Relaxed structures: In3GaP2Sb2

In In3GaP2Sb2, one In atom in 12 (site 1 of 3) was replaced by Al or Cd. All runs used one cell of 32 atoms, in which the atoms and the lattice relaxed.

In3GaP2Sb2 (Pm), relaxed in HSE06:
{"group": "Pm", "cell": {"a": 7.48, "b": 4.319, "c": 7.556, "beta": 109.31}, "sites": [["Ga", "1b", 0.4919, 0.5, 0.9805], ["In", "1a", 0.5089, 0, 0.5243], ["In", "1a", 0.9944, 0, 0.9802], ["In", "1b", 0.0067, 0.5, 0.5232], ["P", "1a", 0.6161, 0, 0.8833], ["P", "1b", 0.1394, 0.5, 0.8798], ["Sb", "1a", 0.1236, 0, 0.3704], ["Sb", "1b", 0.6189, 0.5, 0.3582]]}

In3GaP2Sb2 (Pm), relaxed in HISS:
{"group": "Pm", "cell": {"a": 7.423, "b": 4.288, "c": 7.505, "beta": 109.28}, "sites": [["Ga", "1b", 0.4923, 0.5, 0.9811], ["In", "1a", 0.5085, 0, 0.524], ["In", "1a", 0.9941, 0, 0.9799], ["In", "1b", 0.0073, 0.5, 0.5236], ["P", "1a", 0.6157, 0, 0.883], ["P", "1b", 0.1397, 0.5, 0.88], ["Sb", "1a", 0.1231, 0, 0.3698], ["Sb", "1b", 0.6193, 0.5, 0.3585]]}

Al substituting for In (site 1 of 3) in In3GaP2Sb2 (Pm), 1 in 12, relaxed in r2SCAN:
32
Lattice="-4.9621 0 -7.1151 7.4463 8.6016 -0.0022 7.4463 -8.6016 -0.0022" pbc="T T T"
In 2.481 -4.305 -6.981
Ga -1.273 -2.151 -6.973
Ga 6.258 -2.114 -6.976
In 2.458 0 -6.959
Al 9.922 0 -6.955
Ga 6.258 2.114 -6.976
Ga -1.273 2.151 -6.973
In 2.481 4.305 -6.981
P 5.071 -4.273 -6.301
P 8.678 -2.04 -6.313
P -2.522 0 -6.316
P 5.061 0 -6.294
P 8.678 2.04 -6.313
P 5.071 4.273 -6.301
P 1.105 -2.151 -6.243
P 1.105 2.151 -6.243
In 8.732 -2.124 -3.765
In 8.732 2.124 -3.765
In 4.954 -4.289 -3.748
In 1.215 -2.123 -3.697
In -2.477 0 -3.748
In 4.966 0 -3.738
In 1.215 2.123 -3.697
In 4.954 4.289 -3.748
Sb 7.452 -4.267 -2.655
Sb 7.452 4.267 -2.655
Sb 7.456 0 -2.627
Sb 11.196 -2.15 -2.541
Sb 3.715 -2.144 -2.542
Sb -0.027 0 -2.498
Sb 3.715 2.144 -2.542
Sb 11.196 2.15 -2.541

Al substituting for In (site 1 of 3) in In3GaP2Sb2 (Pm), 1 in 12, relaxed in PBEsol:
32
Lattice="-4.9357 0 -7.0852 7.4032 8.5578 0.0002 7.4032 -8.5578 0.0002" pbc="T T T"
In 2.465 -4.281 -6.944
Ga -1.271 -2.138 -6.932
Ga 6.215 -2.107 -6.933
In 2.443 0 -6.925
Al 9.868 0 -6.91
Ga -1.271 2.138 -6.932
Ga 6.215 2.107 -6.933
In 2.465 4.281 -6.944
P 5.037 -4.252 -6.278
P 8.623 -2.036 -6.289
P -2.503 0 -6.293
P 5.026 0 -6.272
P 8.623 2.036 -6.289
P 5.037 4.252 -6.278
P 1.099 -2.14 -6.219
P 1.099 2.14 -6.219
In 8.683 -2.113 -3.754
In 8.683 2.113 -3.754
In 4.924 -4.268 -3.737
In 1.212 -2.11 -3.686
In -2.465 0 -3.738
In 4.93 0 -3.729
In 1.212 2.11 -3.686
In 4.924 4.268 -3.737
Sb 7.41 -4.246 -2.638
Sb 7.408 0 -2.613
Sb 7.41 4.246 -2.638
Sb 3.696 -2.135 -2.522
Sb 11.13 -2.14 -2.52
Sb -0.029 0 -2.481
Sb 3.696 2.135 -2.522
Sb 11.13 2.14 -2.52

Al substituting for In (site 1 of 3) in In3GaP2Sb2 (Pm), 1 in 12, relaxed in HSE06:
32
Lattice="-4.9597 0 -7.1064 7.443 8.593 -0.0024 7.443 -8.593 -0.0024" pbc="T T T"
In 2.48 -4.301 -6.978
Ga -1.267 -2.149 -6.972
Ga 6.254 -2.113 -6.977
In 2.458 0 -6.956
Ga -1.267 2.149 -6.972
Ga 6.254 2.113 -6.977
In 2.48 4.301 -6.978
Al 9.919 0 -6.949
P 5.064 -4.271 -6.288
P 8.674 -2.042 -6.302
P -2.518 0 -6.302
P 5.054 0 -6.28
P 8.674 2.042 -6.302
P 5.064 4.271 -6.288
P 1.115 -2.149 -6.231
P 1.115 2.149 -6.231
In 8.723 -2.123 -3.756
In 8.723 2.123 -3.756
In 4.952 -4.286 -3.736
In 1.215 -2.121 -3.686
In -2.474 0 -3.736
In 4.966 0 -3.726
In 1.215 2.121 -3.686
In 4.952 4.286 -3.736
Sb 7.447 -4.264 -2.654
Sb 7.447 4.264 -2.654
Sb 7.452 0 -2.626
Sb 3.714 -2.142 -2.547
Sb 11.187 -2.147 -2.548
Sb -0.026 0 -2.496
Sb 3.714 2.142 -2.547
Sb 11.187 2.147 -2.548

Al substituting for In (site 1 of 3) in In3GaP2Sb2 (Pm), 1 in 12, relaxed in HISS:
32
Lattice="-4.9289 0 -7.0576 7.3965 8.5379 -0.0022 7.3965 -8.5379 -0.0022" pbc="T T T"
In 2.466 -4.274 -6.93
Ga -1.257 -2.135 -6.925
Ga 6.212 -2.102 -6.931
In 2.445 0 -6.916
Al 9.856 0 -6.904
Ga -1.257 2.135 -6.925
Ga 6.212 2.102 -6.931
In 2.466 4.274 -6.93
P 8.614 -2.035 -6.257
P -2.494 0 -6.254
P 8.614 2.035 -6.257
P 5.033 -4.246 -6.24
P 1.11 -2.134 -6.192
P 5.022 0 -6.236
P 1.11 2.134 -6.192
P 5.033 4.246 -6.24
In 4.926 -4.261 -3.704
In 1.21 -2.106 -3.665
In 8.663 -2.112 -3.729
In -2.459 0 -3.703
In 4.928 0 -3.698
In 1.21 2.106 -3.665
In 8.663 2.112 -3.729
In 4.926 4.261 -3.704
Sb 7.406 -4.243 -2.634
Sb 7.401 0 -2.614
Sb 7.406 4.243 -2.634
Sb 3.69 -2.132 -2.529
Sb 11.11 -2.134 -2.531
Sb -0.023 0 -2.486
Sb 3.69 2.132 -2.529
Sb 11.11 2.134 -2.531

Cd substituting for In (site 1 of 3) in In3GaP2Sb2 (Pm), 1 in 12, relaxed in r2SCAN:
32
Lattice="-4.9473 0 -7.1827 7.4386 8.5677 -0.0124 7.4386 -8.5677 -0.0124" pbc="T T T"
In 2.499 0 -7.059
In 2.461 -4.316 -7.033
Ga 6.227 -2.173 -7.046
Ga -1.208 -2.102 -7.037
Cd 9.933 0 -6.951
Ga -1.208 2.102 -7.037
Ga 6.227 2.173 -7.046
In 2.461 4.316 -7.033
P 5.049 -4.313 -6.371
P 1.163 -2.141 -6.351
P -2.349 0 -6.362
P 5.068 0 -6.369
P 1.163 2.141 -6.351
P 5.049 4.313 -6.371
P 8.557 -2.148 -6.342
P 8.557 2.148 -6.342
In 4.957 -4.3 -3.81
In 8.682 -2.168 -3.823
In 1.231 -2.092 -3.814
In -2.388 0 -3.817
In 4.957 0 -3.81
In 1.231 2.092 -3.814
In 8.682 2.168 -3.823
In 4.957 4.3 -3.81
Sb 7.451 0 -2.671
Sb 7.444 -4.312 -2.649
Sb 3.715 -2.149 -2.572
Sb 11.162 -2.112 -2.584
Sb 3.715 2.149 -2.572
Sb 11.162 2.112 -2.584
Sb 7.444 4.312 -2.649
Sb 0.024 0 -2.541

Cd substituting for In (site 1 of 3) in In3GaP2Sb2 (Pm), 1 in 12, relaxed in PBEsol:
32
Lattice="-4.9151 0 -7.1577 7.3883 8.5141 -0.0111 7.3883 -8.5141 -0.0111" pbc="T T T"
In 2.446 -4.288 -7.001
Ga 6.181 -2.156 -7.012
Ga -1.21 -2.093 -7.008
In 2.482 0 -7.031
Ga -1.21 2.093 -7.008
Ga 6.181 2.156 -7.012
In 2.446 4.288 -7.001
Cd 9.866 0 -6.912
P 5.014 -4.283 -6.351
P 5.014 4.283 -6.351
P 1.152 -2.128 -6.335
P 8.509 -2.123 -6.324
P -2.35 0 -6.348
P 5.032 0 -6.348
P 1.152 2.128 -6.335
P 8.509 2.123 -6.324
In 4.923 -4.274 -3.801
In 8.629 -2.154 -3.815
In 1.218 -2.074 -3.81
In -2.366 0 -3.816
In 4.918 0 -3.801
In 1.218 2.074 -3.81
In 8.629 2.154 -3.815
In 4.923 4.274 -3.801
Sb 7.399 0 -2.656
Sb 7.395 -4.285 -2.632
Sb 3.685 -2.138 -2.558
Sb 11.092 -2.093 -2.565
Sb 3.685 2.138 -2.558
Sb 11.092 2.093 -2.565
Sb 7.395 4.285 -2.632
Sb 0.022 0 -2.511

Cd substituting for In (site 1 of 3) in In3GaP2Sb2 (Pm), 1 in 12, relaxed in HSE06:
32
Lattice="-4.9442 0 -7.1811 7.4333 8.5629 -0.012 7.4333 -8.5629 -0.012" pbc="T T T"
In 2.497 0 -7.058
In 2.458 -4.312 -7.032
Ga 6.222 -2.173 -7.041
Ga -1.207 -2.1 -7.033
Cd 9.921 0 -6.962
Ga -1.207 2.1 -7.033
Ga 6.222 2.173 -7.041
In 2.458 4.312 -7.032
P 5.04 -4.311 -6.366
P -2.349 0 -6.358
P 5.059 0 -6.365
P 5.04 4.311 -6.366
P 8.554 -2.152 -6.335
P 1.169 -2.14 -6.348
P 1.169 2.14 -6.348
P 8.554 2.152 -6.335
In 4.956 -4.297 -3.808
In 8.675 -2.166 -3.819
In 1.232 -2.094 -3.813
In -2.391 0 -3.818
In 4.952 0 -3.809
In 1.232 2.094 -3.813
In 8.675 2.166 -3.819
In 4.956 4.297 -3.808
Sb 7.443 0 -2.669
Sb 7.439 -4.309 -2.647
Sb 3.712 -2.148 -2.574
Sb 11.155 -2.112 -2.584
Sb 0.022 0 -2.553
Sb 3.712 2.148 -2.574
Sb 11.155 2.112 -2.584
Sb 7.439 4.309 -2.647

Cd substituting for In (site 1 of 3) in In3GaP2Sb2 (Pm), 1 in 12, relaxed in HISS:
32
Lattice="-4.914 0 -7.1293 7.3859 8.5081 -0.0105 7.3859 -8.5081 -0.0105" pbc="T T T"
In 2.441 -4.284 -6.983
Ga 6.183 -2.16 -6.993
Ga -1.196 -2.087 -6.984
In 2.478 0 -7.006
Ga -1.196 2.087 -6.984
Ga 6.183 2.16 -6.993
In 2.441 4.284 -6.983
Cd 9.856 0 -6.919
P 5.007 -4.283 -6.319
P 1.162 -2.127 -6.297
P 8.496 -2.142 -6.284
P -2.329 0 -6.311
P 5.025 0 -6.318
P 1.162 2.127 -6.297
P 8.496 2.142 -6.284
P 5.007 4.283 -6.319
In 4.923 -4.269 -3.778
In 1.224 -2.085 -3.778
In 8.617 -2.15 -3.784
In -2.385 0 -3.787
In 4.919 0 -3.779
In 1.224 2.085 -3.778
In 8.617 2.15 -3.784
In 4.923 4.269 -3.778
Sb 7.388 -4.279 -2.627
Sb 3.691 -2.134 -2.554
Sb 11.082 -2.102 -2.564
Sb 7.391 0 -2.647
Sb 3.691 2.134 -2.554
Sb 11.082 2.102 -2.564
Sb 7.388 4.279 -2.627
Sb 0.017 0 -2.543
